Relaxed structures: CaCuOS

Hydrostatic pressure was applied to CaCuOS. The atoms and the lattice relaxed at each pressure.

CaCuOS (Pmmm), at 5 GPa, relaxed in PBE (VASP):
{"group": "Pmmm", "cell": {"a": 3.534, "b": 4.081, "c": 4.354}, "sites": [["Ca", "1h", 0.5, 0.5, 0.5], ["Cu", "1a", 0, 0, 0], ["O", "1e", 0, 0.5, 0], ["S", "1c", 0, 0, 0.5]]}

CaCuOS (Pmmm), at 10 GPa, relaxed in PBE (VASP):
{"group": "Pmmm", "cell": {"a": 3.408, "b": 4.087, "c": 4.274}, "sites": [["Ca", "1h", 0.5, 0.5, 0.5], ["Cu", "1a", 0, 0, 0], ["O", "1e", 0, 0.5, 0], ["S", "1c", 0, 0, 0.5]]}

CaCuOS (Pmmm), at 15 GPa, relaxed in PBE (VASP):
{"group": "Pmmm", "cell": {"a": 3.301, "b": 4.092, "c": 4.214}, "sites": [["Ca", "1h", 0.5, 0.5, 0.5], ["Cu", "1a", 0, 0, 0], ["O", "1e", 0, 0.5, 0], ["S", "1c", 0, 0, 0.5]]}

CaCuOS (Pmmm), at 20 GPa, relaxed in PBE (VASP):
{"group": "Pmmm", "cell": {"a": 3.212, "b": 4.091, "c": 4.166}, "sites": [["Ca", "1h", 0.5, 0.5, 0.5], ["Cu", "1a", 0, 0, 0], ["O", "1e", 0, 0.5, 0], ["S", "1c", 0, 0, 0.5]]}
